Relaxed structures: BaSrPt2Sb6

One point defect at a time was put into BaSrPt2Sb6: Sb vacancy (site 2 of 3); Pt vacancy (site 1 of 2); Pt vacancy (site 2 of 2). The perfect cell has 30 atoms. Its lattice was held, and the atoms relaxed.

BaSrPt2Sb6 (C2), relaxed in PBE:
{"group": "C2", "cell": {"a": 7.472, "b": 10.09, "c": 7.49, "beta": 90.0}, "sites": [["Ba", "2a", 0, 0.3959, 0], ["Pt", "2a", 0, 0.7404, 0], ["Pt", "2b", 0, 0.2296, 0.5], ["Sb", "2a", 0, 0.0097, 0], ["Sb", "2b", 0, 0.5036, 0.5], ["Sb", "4c", 0.2471, 0.6522, 0.7474], ["Sb", "4c", 0.2476, 0.6504, 0.2522], ["Sr", "2b", 0, 0.8981, 0.5]]}

A neutral Sb vacancy (site 2 of 3) in BaSrPt2Sb6 (C2), 30-atom cell, relaxed in PBE:
29
Lattice="7.9381 2.6544 5.0449 7.9381 2.6544 -5.0449 0.0126 10.5799 0" pbc="T T T"
Pt 7.944 7.944 -2.342
Pt 7.938 2.654 -2.098
Sb 10.646 7.912 -1.634
Sb 5.243 7.976 -1.634
Sb 5.281 2.636 -1.505
Sb 2.651 5.295 -1.538
Sb 7.997 5.321 -1.525
Sb 13.37 5.295 -1.496
Sb 2.519 10.594 -1.496
Sb 7.892 10.568 -1.525
Sb 13.238 10.594 -1.538
Sb 10.608 13.252 -1.505
Sb 5.311 5.349 -0.098
Sb 10.666 5.348 -0.087
Sb 5.223 10.541 -0.087
Sb 10.578 10.54 -0.098
Sr 2.795 2.522 1.026
Ba 13.315 7.891 0.999
Ba 2.574 7.997 0.999
Sr 13.094 13.367 1.026
Ba 7.938 2.654 1.118
Sr 7.944 7.944 1.051
Pt 5.37 5.326 2.596
Pt 10.623 5.334 2.646
Pt 5.266 10.554 2.646
Pt 10.518 10.562 2.596
Sb 8.007 5.299 3.585
Sb 7.881 10.59 3.585
Sb 7.944 7.944 5.026

A neutral Pt vacancy (site 1 of 2) in BaSrPt2Sb6 (C2), 30-atom cell, relaxed in PBE:
29
Lattice="7.9381 2.6544 5.0449 7.9381 2.6544 -5.0449 0.0126 10.5799 0" pbc="T T T"
Pt 7.922 7.948 -2.362
Pt 8.044 13.255 -2.411
Sb 5.413 2.605 -1.658
Sb 2.606 5.284 -1.576
Sb 2.703 10.592 -1.576
Sb 7.972 10.599 -1.552
Sb 13.213 10.586 -1.552
Sb 8.014 5.313 -1.51
Sb 13.159 5.292 -1.51
Sb 5.306 7.932 -1.456
Sb 10.522 7.903 -1.473
Sb 10.663 13.282 -1.473
Sb 5.266 5.209 -0.107
Sb 5.295 10.648 -0.078
Sb 10.586 5.303 0.049
Sb 10.592 10.592 -0.008
Sr 2.648 2.648 1.045
Ba 13.249 7.991 1.037
Sr 7.883 8.107 1.031
Sr 13.302 13.078 1.031
Ba 7.936 13.194 1.037
Ba 2.654 7.938 1.053
Pt 5.203 5.275 2.634
Pt 5.325 10.582 2.683
Pt 10.592 10.592 2.747
Sb 7.822 5.346 3.387
Sb 7.941 10.598 3.589
Sb 7.968 2.742 4.938
Sb 7.952 7.883 4.967

A neutral Pt vacancy (site 2 of 2) in BaSrPt2Sb6 (C2), 30-atom cell, relaxed in PBE:
29
Lattice="7.9381 2.6544 5.0449 7.9381 2.6544 -5.0449 0.0126 10.5799 0" pbc="T T T"
Sb 7.938 2.654 -5.029
Sb 7.944 7.944 -5.005
Pt 7.944 7.944 -2.221
Sb 5.104 2.571 -1.576
Sb 2.548 5.315 -1.569
Sb 13.34 10.573 -1.569
Sb 10.784 13.318 -1.576
Sb 7.987 5.34 -1.518
Sb 13.291 5.315 -1.536
Sb 10.617 7.922 -1.502
Sb 5.272 7.966 -1.502
Sb 7.902 10.549 -1.518
Sb 2.598 10.574 -1.536
Sb 5.282 5.247 -0.156
Sb 10.607 10.642 -0.156
Sb 10.608 5.284 -0.027
Sb 5.281 10.605 -0.027
Ba 7.938 2.654 0.984
Sr 2.618 2.758 1.027
Sr 7.944 7.944 1.024
Sr 13.271 13.131 1.027
Ba 2.695 7.919 1.06
Ba 13.194 7.97 1.06
Pt 5.293 5.282 2.552
Pt 10.596 10.607 2.552
Pt 10.448 5.303 2.744
Pt 5.441 10.586 2.744
Sb 7.853 5.284 3.574
Sb 8.036 10.605 3.574
